Computed properties of Pt2AgNiSi4 (Pm)

This crystal was derived from Pt2PdNiSi4 (Pm; itself made from NiSi by substitution) by replacing Pd by Ag.

PBE: plane-wave DFT (VASP), gave the structure
MACE-MPA-0: machine-learned potential, relaxed for itself

Computing times, on virtual CPUs of a shared server
Method | k-points | One run
PBE (VASP) | 6×10×6 | 3.1 min on 1 CPU
r2SCAN (VASP) | 6×10×6 | 6 min on 4 CPUs
MACE-MPA-0 | n/a | under 1 s on 1 CPU
One run is the wall time to compute the 8-atom cell from scratch, at fixed geometry with those k-points, plus any analysis of its bands, orbitals and charges, which differs between methods.

The density of states is a broadened average over interpolated bands, and can be 20% or more from the value at the Fermi level itself. The properties listed below are for a state with no moment on Ni.

The crystal is monoclinic (Pm). Its primitive cell in fractional coordinates:
a, b, c = 5.522, 3.618, 6.059 Å; α, β, γ = 90°, 89.33°, 90°
Si 0.79 0.5 0.6074
Si 0.2087 0 0.4365
Si 0.3389 0.5 0.896
Si 0.6508 0 0.0632
Ni 0.5091 0 0.6985
Ag 0 0.5 0.188
Pt 0.5022 0.5 0.3102
Pt 0.0003 0 0.8001

Property | Method and value
Formation energy (eV/atom) | PBE gives −0.365, MACE-MPA-0 gives −0.371
Volume per atom (Å³) | PBE gives 15.13, MACE-MPA-0 gives 14.91
Bulk modulus (GPa) | MACE-MPA-0 gives 137
Density of states at E_F (states/eV per atom) | PBE gives 0.37

It has no band gap in PBE.

At 0 K, MACE-MPA-0 finds no imaginary vibration in a supercell of 64 atoms.